Computed properties of FeVN2Br2 (P-6m2)

The starting structure is that of MoS2 (P6_3/mmc), with S replaced by equal parts of N and Br and Mo replaced by equal parts of Fe and V in one ordered arrangement.

Method
rev-vdW-DF2: plane-wave DFT (VASP), gave the structure

Computing times, on virtual CPUs of a shared server
Method | k-points | One run
rev-vdW-DF2 (VASP) | 12×12×3 | 2.8 min on 4 CPUs
One run is the wall time to compute the 6-atom cell from scratch, at fixed geometry with those k-points, plus any analysis of its bands, orbitals and charges, which differs between methods.

The density of states is a broadened average over interpolated bands, and can be 20% or more from the value at the Fermi level itself. The formation energy's elemental references include the Br2 molecule. The spins were started parallel, and another order may lie lower.

Structure
The crystal is hexagonal (P-6m2). Its primitive cell in JSON:
{"lattice_angstrom": [[3.2546, 0.0, 0.0], [-1.6273, 2.8185, 0.0], [0.0, 0.0, 10.8923]], "species": ["N", "N", "V", "Fe", "Br", "Br"], "fractional": [[0.6667, 0.3333, 0.4319], [0.6667, 0.3333, 0.5681], [0.3333, 0.6667, 0.5], [0.6667, 0.3333, 0.0], [0.3333, 0.6667, 0.1571], [0.3333, 0.6667, 0.8429]]}

Properties
Property | rev-vdW-DF2
Formation energy (eV/atom) | −0.295
Spin moment per atom (μB) | 0.75
Volume per atom (Å³) | 16.65
Density of states at E_F (states/eV per atom) | 0.37

It has no band gap in rev-vdW-DF2, and the states at the Fermi level are mainly V d.